Crystal record: LaGe3 (Pm-3m)

This crystal was derived from LaSn3 (Pm-3m) by replacing Sn by Ge.

GPAW relaxed the cell in PBEsol, with GPAW's PBE PAW data sets, plane waves to 550 eV, Gaussian smearing of 0.1 eV. A copy was also relaxed with the machine-learned potential MACE-MPA-0 and r2SCAN (VASP).

Computing times, on virtual CPUs of a shared Intel Xeon server
Method | k-points | One run
PBEsol (GPAW) | 8×8×8 | 28 s on 2 CPUs
r2SCAN (VASP) | 8×8×8 | not given
MACE-MPA-0 | n/a | under 1 s on 1 CPU
One run is the wall time to compute the 4-atom cell from scratch, at fixed geometry with those k-points, plus any analysis of its bands, orbitals and charges, which differs between methods.

A machine-learned potential finds that this structure, once disturbed, distorts and gains at least 34 meV per atom. The Fermi velocity is from interpolated bands, which at times puts it 10 to 20% too low. The density of states is a broadened average over interpolated bands, and can be 20% or more from the value at the Fermi level itself.

The crystal is cubic, Pm-3m (No. 221), with a = 4.378 Å. Its sites are Ge 3c (0, 1/2, 1/2); La 1a (0, 0, 0).

Property | PBEsol | MACE-MPA-0 | r2SCAN
Formation energy (eV/atom) | −0.507 | −0.453 | −0.387
Volume per atom (Å³) | 20.97 | 22.05 | 21.88
Bulk modulus (GPa) | 78 | 73 | 72
Density of states at E_F (states/eV per atom) | 0.58 | n/a | 0.56
Shear modulus (GPa) | 46 | 34 | 41
Debye temperature from elasticity (K) | 306 | 267 | 292
Highest phonon at Γ (cm⁻¹) | 187 | 171 | 178
Mean Fermi velocity (10⁵ m/s) | 6.1 | n/a | 6.2

It has no band gap in PBEsol. With 10×10×10 k-points in place of 8×8×8, PBEsol gives a mean Fermi velocity of 6.9 × 10⁵ m/s.

At 0 K, PBEsol finds it unstable, with imaginary vibration at the zone centre (down to 53i cm⁻¹).